Relaxed structures: InS

In InS, one In atom in 16 was replaced by Sb, Te or Bi. All runs used one cell of 32 atoms, in which the atoms and the lattice relaxed.

Sb substituting for In in InS (Pnnm), 1 in 16, relaxed in r2SCAN:
32
Lattice="-0.1604 0.0914 -8.9362 -7.8532 -0.0457 4.6105 -0.002 11.051 -0.112" pbc="T T T"
Sb -0.157 1.596 -8.76
S -0.159 7.279 -8.836
In -2.104 6.89 -7.229
S -1.978 1.791 -7.001
S -2.116 9.349 -6.564
In -2.051 4.263 -6.212
In -4.08 9.705 -4.967
In -0.09 9.74 -5.03
S -4.009 3.798 -4.626
S -0.083 3.797 -4.636
S -0.079 7.276 -4.391
S -4.07 7.243 -4.324
In -4.028 1.342 -3.951
In -0.071 1.333 -3.931
In -2.05 6.909 -2.766
In -6.01 6.845 -2.689
S -6.127 1.746 -2.457
S -2.033 1.791 -2.331
S -1.998 9.339 -2.093
S -5.974 9.304 -2.025
In -6.026 4.217 -1.671
In -2.022 4.293 -1.729
In -3.954 9.66 -0.499
In -0.006 9.647 -0.318
S -4.013 3.753 -0.157
S -0.003 4.179 -0.15
S -3.941 7.197 0.144
In -3.969 1.297 0.517
In -5.903 6.863 1.773
S -5.906 1.745 2.208
S -5.932 9.293 2.447
In -5.895 4.247 2.81

Sb substituting for In in InS (Pnnm), 1 in 16, relaxed in PBEsol (doubtful: it relaxed to a cell whose proportions differ from the given one's by over 8%):
32
Lattice="-0.1448 0.0252 -8.0659 -7.8187 -0.0126 4.1746 -0.0003 11.1933 -0.0178" pbc="T T T"
S -0.144 4.183 -8.037
Sb -0.142 1.562 -7.912
In -2.078 6.981 -6.333
S -1.999 1.711 -6.078
S -2.089 9.514 -6.022
In -2.058 4.262 -5.69
In -0.078 9.81 -4.322
In -3.983 9.777 -4.216
S -3.995 3.893 -3.954
S -0.072 3.881 -4.001
S -4.046 7.24 -3.998
S -0.073 7.288 -4.049
In -4.049 1.364 -3.701
In -0.067 1.353 -3.725
In -2.039 6.989 -2.301
In -5.969 6.968 -2.229
S -6.039 1.698 -1.972
S -2.063 9.516 -2.02
S -1.999 1.705 -1.931
S -5.947 9.502 -1.918
In -2.025 4.265 -1.692
In -5.966 4.25 -1.586
In -3.99 9.764 -0.182
In -0.004 9.763 -0.25
S -3.919 7.228 0.034
S -0.001 7.223 -0.039
S -3.968 3.88 0.08
In -3.905 1.351 0.331
In -5.863 6.976 1.802
S -5.83 9.503 2.082
S -5.89 1.692 2.173
In -5.856 4.252 2.411

Te substituting for In in InS (Pnnm), 1 in 16, relaxed in r2SCAN:
32
Lattice="-0.1656 0.0628 -9.2259 -8.0307 -0.0314 4.7586 -0.0013 10.7202 -0.0698" pbc="T T T"
S -0.163 6.993 -9.078
Te -0.143 1.003 -7.957
In -2.195 6.69 -7.513
S -2.538 1.711 -7.108
S -2.164 9.082 -6.759
In -2.189 4.126 -6.442
In -0.095 9.483 -5.275
In -4.143 9.474 -5.163
S -0.091 3.648 -5.045
S -4.138 3.818 -4.791
S -0.08 7.062 -4.485
S -4.103 7.075 -4.389
In -3.926 1.386 -4.191
In -0.073 1.315 -4.051
In -2.051 6.659 -2.887
In -6.107 6.659 -2.828
S -2.023 1.741 -2.517
S -5.75 1.68 -2.436
S -6.111 9.051 -2.074
S -2.048 9.083 -2.092
In -6.074 4.094 -1.758
In -1.985 4.115 -1.657
In -0.011 9.345 -0.587
In -4.076 9.443 -0.55
S -4.067 3.786 -0.178
S -0.001 3.757 -0.071
S -4.088 7.043 0.225
In -4.257 1.355 0.429
In -6.084 6.628 1.8
S -6.099 1.709 2.17
S -6.06 9.052 2.595
In -6.107 4.084 3.032

Te substituting for In in InS (Pnnm), 1 in 16, relaxed in PBEsol:
32
Lattice="-0.154 0.0563 -8.5816 -8.0137 -0.0281 4.436 -0.001 10.7278 -0.0573" pbc="T T T"
S -0.154 6.887 -8.554
S -0.153 3.859 -8.504
Te -0.133 1.099 -7.433
In -2.178 6.721 -6.94
S -2.519 1.698 -6.512
S -2.162 9.169 -6.419
In -2.166 4.141 -5.979
In -0.088 9.485 -4.884
In -4.153 9.456 -4.75
S -0.081 3.703 -4.515
S -4.112 3.872 -4.305
S -0.078 7.009 -4.325
S -4.1 7.001 -4.22
In -3.887 1.388 -3.947
In -0.067 1.305 -3.733
In -2.047 6.654 -2.683
In -6.087 6.693 -2.578
S -5.73 1.669 -2.162
S -2.035 1.66 -2.187
S -6.083 9.141 -2.057
S -2.039 9.113 -2.082
In -6.064 4.113 -1.617
In -2.006 4.093 -1.56
In -0.009 9.321 -0.522
In -4.034 9.428 -0.46
S -4.058 3.844 -0.014
S -4.068 6.973 0.072
In -4.271 1.36 0.352
In -6.064 6.626 1.681
S -6.058 1.632 2.177
S -6.051 9.084 2.283
In -6.065 4.065 2.805

Bi substituting for In in InS (Pnnm), 1 in 16, relaxed in r2SCAN:
32
Lattice="-0.1613 0.0385 -8.9862 -7.8855 -0.0193 4.6361 -0.0008 11.0164 -0.0435" pbc="T T T"
S -0.159 7.22 -8.839
Bi -0.155 1.527 -8.66
In -2.103 6.842 -7.233
S -2.112 1.74 -6.872
S -2.123 9.295 -6.545
In -2.104 4.223 -6.175
In -4.096 9.661 -4.959
In -0.09 9.685 -5.02
S -4.062 3.77 -4.581
S -0.083 3.767 -4.647
S -0.079 7.225 -4.374
S -4.121 7.197 -4.327
In -0.071 1.308 -3.956
In -4.022 1.305 -3.914
In -2.091 6.855 -2.793
In -6.043 6.823 -2.668
S -6.021 1.721 -2.307
S -2.007 1.756 -2.312
S -2.052 9.282 -2.126
S -5.999 9.276 -1.98
In -2.044 4.259 -1.736
In -6.005 4.204 -1.61
In -3.97 9.641 -0.467
In -0.008 9.601 -0.47
S -0.004 4.177 -0.218
S -3.991 3.75 -0.088
S -3.923 7.178 0.164
In -4.007 1.285 0.58
In -5.896 6.836 1.77
S -5.963 1.737 2.254
S -5.911 9.262 2.438
In -5.905 4.239 2.828

Bi substituting for In in InS (Pnnm), 1 in 16, relaxed in PBEsol (doubtful: it relaxed to a cell whose proportions differ from the given one's by over 8%):
32
Lattice="-0.1464 0.0179 -8.1552 -7.8381 -0.009 4.2196 -0.0002 11.1802 -0.0135" pbc="T T T"
S -0.146 4.257 -8.119
Bi -0.143 1.503 -7.966
In -2.069 6.954 -6.451
S -2.086 1.726 -6.082
S -2.114 9.472 -6.063
In -2.08 4.264 -5.696
In -0.079 9.801 -4.424
In -4.011 9.754 -4.285
S -0.073 3.878 -4.062
S -0.073 7.282 -4.092
S -4.025 3.889 -3.989
S -4.079 7.218 -4.04
In -0.067 1.353 -3.756
In -4.04 1.357 -3.723
In -2.065 6.949 -2.401
In -6.001 6.945 -2.302
S -2.087 9.457 -2.055
S -1.991 1.734 -1.969
S -5.972 1.717 -1.934
S -5.943 9.463 -1.915
In -2.001 4.279 -1.623
In -5.964 4.255 -1.547
In -0.006 9.736 -0.354
In -3.984 9.745 -0.206
S -3.907 7.209 0.036
S -0.001 7.255 -0.031
S -3.959 3.88 0.088
In -3.935 1.348 0.354
In -5.861 6.94 1.746
S -5.826 9.448 2.091
S -5.919 1.725 2.181
In -5.897 4.27 2.526
